Tetragonal Sr2RhPtN from first principles

The starting structure is a calculated one from the Alexandria database (agm001617685).

How was it computed?
The geometry is from r2SCAN (our DFT code, 500 eV cutoff) under symmetry constraints. Single-point runs followed with revTPSS (VASP). Values from PBEsol (our DFT code) and the machine-learned potential PET-OMAD-S follow a separate relaxation.

Computing times, on virtual CPUs of a shared AMD EPYC server
Method | k-points | One run
r2SCAN (our DFT code) | 7×7×11 | 42 s on 1 CPU
r2SCAN (VASP) | 7×7×11 | not given
PBEsol (our DFT code) | 7×7×11 | 33 s on 1 CPU
revTPSS (VASP) | 7×7×11 | not given
HSE06 (our DFT code) | 7×7×10 | 38 s on 6 CPUs
PET-OMAD-S | n/a | under 1 s on 1 CPU
PBEsol+DMFT (w2dynamics) | 10×6×6 | not given
One run is the wall time to compute the 5-atom cell from scratch, at fixed geometry with those k-points, plus any analysis of its bands, orbitals and charges, which differs between methods. DMFT's k-points and times are for primitive cells, which can have fewer atoms, and one run covers its bands and all the iterations of its loop.

The density of states is a broadened average over interpolated bands, and can be 20% or more from the value at the Fermi level itself.

Where are the atoms?
The crystal is tetragonal (P4/mmm). Its primitive cell in extended XYZ format, in Å:
5
Lattice="5.3453 0 0 0 5.3453 0 0 0 3.7298" pbc="T T T"
N 0 0 1.865
Sr 0 2.673 1.865
Sr 2.673 0 1.865
Rh 0 0 0
Pt 2.673 2.673 0

What does the calculation predict?
Property | Method and value
Formation energy (eV/atom) | r2SCAN gives −0.688, PBEsol gives −0.583, PET-OMAD-S gives −0.561
Bulk modulus (GPa) | PBEsol gives 84, PET-OMAD-S gives 79
Density of states within 0.4 eV of E_F (states/eV per atom) | r2SCAN gives 0.35, PBEsol gives 0.41, revTPSS gives 0.40
Shear modulus (GPa) | PBEsol gives 39, PET-OMAD-S gives 37

What is known of its stability?
At 0 K, PBEsol finds no imaginary vibration at the zone centre.